Crystal record: Ga2STe2 (R3m)

Ga2STe2 was modelled from Sb2STe2 (R3m; itself made from Sb2SeTe2 by substitution) by replacing Sb by Bi, then replacing Bi by Ga.

We optimised the atoms and lattice with plane-wave PBE+D3(BJ) in GPAW, keeping the symmetry.

Computing times, on virtual CPUs of a shared server
Method | k-points | One run
PBE+D3(BJ) (GPAW) | 10×10×10 | 3.1 min on 6 CPUs
One run is the wall time to compute the 5-atom cell from scratch, at fixed geometry with those k-points, plus any analysis of its bands, orbitals and charges, which differs between methods.

The density of states is a broadened average over interpolated bands, and can be 20% or more from the value at the Fermi level itself. The formation energy's elemental references include the S8 molecule.

Property | PBE+D3(BJ)
Formation energy (eV/atom) | −0.306
Volume per atom (Å³) | 23.65
Density of states at E_F (states/eV per atom) | 0.38

It has no band gap in PBE+D3(BJ), and the states at the Fermi level are mainly Te p.

The crystal is trigonal (R3m). Its primitive cell in extended XYZ format, in Å:
5
Lattice="1.9011 1.0976 9.4436 -1.9011 1.0976 9.4436 0 -2.1953 9.4436" pbc="T T T"
S 0 0 6.321
Ga 0 0 11.265
Ga 0 0 16.85
Te 0 0 22.272
Te 0 0 28.286